Tetragonal CaMn2Sn2 from first principles

This crystal was modelled from BaMn2Sn2 (I4/mmm) by replacing Ba by Ca.

Our DFT code relaxed the cell in PBEsol, with our DFT code's soft PAW datasets, plane waves to 420 eV, Gaussian smearing of 0.1 eV. A copy was also relaxed with the hybrid HSE06 (our DFT code) and the machine-learned potential PET-OMat-S.

Computing times, on virtual CPUs of a shared AMD EPYC server
Method | k-points | One run
PBEsol (our DFT code) | 8×8×8 | 80 s on 1 CPU
r2SCAN (VASP) | 8×8×8 | not given
SCAN+rVV10 (VASP) | 8×8×8 | not given
HSE06 (our DFT code) | 7×7×7 | 78 s on 8 CPUs
PET-OMat-S | n/a | under 1 s on 1 CPU
PBEsol+DMFT (w2dynamics) | 8×8×8 | not given
One run is the wall time to compute the 5-atom cell from scratch, at fixed geometry with those k-points, plus any analysis of its bands, orbitals and charges, which differs between methods. DMFT's k-points and times are for primitive cells, which can have fewer atoms, and one run covers its bands and all the iterations of its loop.

PBEsol: This metal's phonons change too much with the k-mesh or smearing to give. The formation energy's elemental references include antiferromagnetic fcc Mn. HSE06 tends to make a metal's bands too wide and its moments too large, so a GGA is often nearer to measurement. The density of states is a broadened average over interpolated bands, and can be 20% or more from the value at the Fermi level itself. Bulk CaMn2Sn2 was computed with one antiparallel order, which can lower its symmetry. At its relaxed geometry under PBEsol, the parallel order ends about 125 meV per magnetic atom higher, and no other order was tried.

The crystal is tetragonal (I4/mmm). Its primitive cell in extended XYZ format, in Å:
5
Lattice="-4.3013 0 0 0 0 -4.3013 2.1507 -5.8367 2.1507" pbc="T T T"
Mn -2.151 -2.918 0
Mn 0 -2.918 -2.151
Sn -2.151 -1.411 -2.151
Sn 0 -4.426 0
Ca 0 0 0

Property | Method and value
Formation energy (eV/atom) | PBEsol gives −0.100, HSE06 gives −0.331, PET-OMat-S gives −0.102
Volume per atom (Å³) | PBEsol gives 21.60, HSE06 gives 24.83, PET-OMat-S gives 23.33
Bulk modulus (GPa) | HSE06 gives 49, PET-OMat-S gives 38
Density of states at E_F (states/eV per atom) | PBEsol gives 0.60, HSE06 gives 0.21

It has no band gap in PBEsol, and the states at the Fermi level are mainly Mn d. It has none in HSE06 either. r2SCAN-L in the program VASP has no result, as it failed a test of convergence. Dynamical mean-field theory (PBEsol+DMFT in w2dynamics; U = 6 eV and J = 0.76 eV on Mn d) describes the paramagnet at 600 K. Such results depend on U and J. The paramagnet is a bad metal, in which d electrons of Mn scatter too strongly to form quasiparticles, so it has no mass enhancement. It has unscreened d moments of up to 3.4 μB.

At 0 K, PBEsol finds a vibration that is very soft or unstable.